Relaxed structures: Ag3Te

In Ag3Te, every Ag atom was replaced by Li or Cu. Each began in the structure of Ag3Te, and the atoms and the lattice relaxed within its symmetry.

Ag3Te (Pm-3m), relaxed in PBEsol (our DFT code):
{"group": "Pm-3m", "cell": {"a": 4.246}, "sites": [["Ag", "3c", 0, 0.5, 0.5], ["Te", "1a", 0, 0, 0]]}

Ag3Te (Pm-3m), relaxed in optB86b-vdW (VASP):
{"group": "Pm-3m", "cell": {"a": 4.293}, "sites": [["Ag", "3c", 0, 0.5, 0.5], ["Te", "1a", 0, 0, 0]]}

Ag3Te (Pm-3m), relaxed in TM (VASP):
{"group": "Pm-3m", "cell": {"a": 4.246}, "sites": [["Ag", "3c", 0, 0.5, 0.5], ["Te", "1a", 0, 0, 0]]}

Ag3Te (Pm-3m), relaxed in HISS+SOC (our DFT code):
{"group": "Pm-3m", "cell": {"a": 4.32}, "sites": [["Ag", "3c", 0, 0.5, 0.5], ["Te", "1a", 0, 0, 0]]}

Li3Te (Pm-3m), relaxed in PBEsol (our DFT code):
{"group": "Pm-3m", "cell": {"a": 4.139}, "sites": [["Li", "3c", 0, 0.5, 0.5], ["Te", "1a", 0, 0, 0]]}

Li3Te (Pm-3m), relaxed in optB86b-vdW (VASP):
{"group": "Pm-3m", "cell": {"a": 4.184}, "sites": [["Li", "3c", 0, 0.5, 0.5], ["Te", "1a", 0, 0, 0]]}

Li3Te (Pm-3m), relaxed in r2SCAN (our DFT code):
{"group": "Pm-3m", "cell": {"a": 4.185}, "sites": [["Li", "3c", 0, 0.5, 0.5], ["Te", "1a", 0, 0, 0]]}

Li3Te (Pm-3m), relaxed in TM (VASP):
{"group": "Pm-3m", "cell": {"a": 4.119}, "sites": [["Li", "3c", 0, 0.5, 0.5], ["Te", "1a", 0, 0, 0]]}

Li3Te (Pm-3m), relaxed in HSE06 (our DFT code):
{"group": "Pm-3m", "cell": {"a": 4.158}, "sites": [["Li", "3c", 0, 0.5, 0.5], ["Te", "1a", 0, 0, 0]]}

Li3Te (Pm-3m), relaxed in HISS+SOC (our DFT code):
{"group": "Pm-3m", "cell": {"a": 4.175}, "sites": [["Li", "3c", 0, 0.5, 0.5], ["Te", "1a", 0, 0, 0]]}

Cu3Te (Pm-3m), unstable to distortion according to a learned potential, relaxed in PBEsol (our DFT code):
{"group": "Pm-3m", "cell": {"a": 3.878}, "sites": [["Cu", "3c", 0, 0.5, 0.5], ["Te", "1a", 0, 0, 0]]}

Cu3Te (Pm-3m), unstable to distortion according to a learned potential, relaxed in optB86b-vdW (VASP):
{"group": "Pm-3m", "cell": {"a": 3.927}, "sites": [["Cu", "3c", 0, 0.5, 0.5], ["Te", "1a", 0, 0, 0]]}

Cu3Te (Pm-3m), unstable to distortion according to a learned potential, relaxed in r2SCAN (our DFT code):
{"group": "Pm-3m", "cell": {"a": 3.909}, "sites": [["Cu", "3c", 0, 0.5, 0.5], ["Te", "1a", 0, 0, 0]]}

Cu3Te (Pm-3m), unstable to distortion according to a learned potential, relaxed in TM (VASP):
{"group": "Pm-3m", "cell": {"a": 3.854}, "sites": [["Cu", "3c", 0, 0.5, 0.5], ["Te", "1a", 0, 0, 0]]}

Cu3Te (Pm-3m), unstable to distortion according to a learned potential, relaxed in HSE06 (our DFT code):
{"group": "Pm-3m", "cell": {"a": 3.95}, "sites": [["Cu", "3c", 0, 0.5, 0.5], ["Te", "1a", 0, 0, 0]]}

Cu3Te (Pm-3m), unstable to distortion according to a learned potential, relaxed in HISS+SOC (our DFT code):
{"group": "Pm-3m", "cell": {"a": 3.946}, "sites": [["Cu", "3c", 0, 0.5, 0.5], ["Te", "1a", 0, 0, 0]]}

Li3Te (Pm-3m), held on the lattice of Ag3Te, relaxed in PBEsol (our DFT code):
{"group": "Pm-3m", "cell": {"a": 4.246}, "sites": [["Li", "3c", 0, 0.5, 0.5], ["Te", "1a", 0, 0, 0]]}

Li3Te (Pm-3m), held on the lattice of Ag3Te, relaxed in optB86b-vdW (VASP):
{"group": "Pm-3m", "cell": {"a": 4.293}, "sites": [["Li", "3c", 0, 0.5, 0.5], ["Te", "1a", 0, 0, 0]]}

Li3Te (Pm-3m), held on the lattice of Ag3Te, relaxed in r2SCAN (our DFT code):
{"group": "Pm-3m", "cell": {"a": 4.317}, "sites": [["Li", "3c", 0, 0.5, 0.5], ["Te", "1a", 0, 0, 0]]}

Li3Te (Pm-3m), held on the lattice of Ag3Te, relaxed in TM (VASP):
{"group": "Pm-3m", "cell": {"a": 4.246}, "sites": [["Li", "3c", 0, 0.5, 0.5], ["Te", "1a", 0, 0, 0]]}

Li3Te (Pm-3m), held on the lattice of Ag3Te, relaxed in HSE06 (our DFT code):
{"group": "Pm-3m", "cell": {"a": 4.32}, "sites": [["Li", "3c", 0, 0.5, 0.5], ["Te", "1a", 0, 0, 0]]}

Li3Te (Pm-3m), held on the lattice of Ag3Te, relaxed in HISS+SOC (our DFT code):
{"group": "Pm-3m", "cell": {"a": 4.32}, "sites": [["Li", "3c", 0, 0.5, 0.5], ["Te", "1a", 0, 0, 0]]}
